Computed properties of Zr2Co2Pd (Immm)

This crystal was modelled from Zr2Co2Ni (Immm) by replacing Ni by Pd.

Method
The geometry is from r2SCAN (VASP, 450 eV cutoff) under symmetry constraints. Values from PBEsol (VASP) and the machine-learned potential PET-OMat-S follow a separate relaxation.

Computing times, on virtual CPUs of a shared Intel Xeon server
Method | k-points | One run
r2SCAN (VASP) | 12×12×12 | not given
r2SCAN (GPAW) | 12×12×12 | 8.8 min on 8 CPUs
PBEsol (VASP) | 12×12×12 | not given
MGGAC (VASP) | 12×12×12 | not given
PET-OMat-S | n/a | under 1 s on 1 CPU
One run is the wall time to compute the 5-atom cell from scratch, at fixed geometry with those k-points, plus any analysis of its bands, orbitals and charges, which differs between methods.

The properties listed below are for a state with no moment on Co. The density of states is a broadened average over interpolated bands, and can be 20% or more from the value at the Fermi level itself.

Structure
Orthorhombic, Immm (No. 71), with a = 4.134 Å, b = 5.255 Å, c = 7.309 Å
Co 4g (0, 0.296, 0)
Pd 2b (1/2, 0, 0)
Zr 4i (0, 0, 0.284)

Stability
At 0 K, PET-OMat-S finds no imaginary vibration in a supercell of 40 atoms.

Properties
Property | Method and value
Formation energy (eV/atom) | r2SCAN gives −0.320, PBEsol gives −0.432, PET-OMat-S gives −0.419
Volume per atom (Å³) | r2SCAN gives 15.88, PBEsol gives 15.49, PET-OMat-S gives 16.09
Bulk modulus (GPa) | PET-OMat-S gives 155
Density of states within 0.4 eV of E_F (states/eV per atom) | r2SCAN gives 0.86, PBEsol gives 0.97

It has no band gap in r2SCAN, and the states at the Fermi level are mainly Co d and Zr d.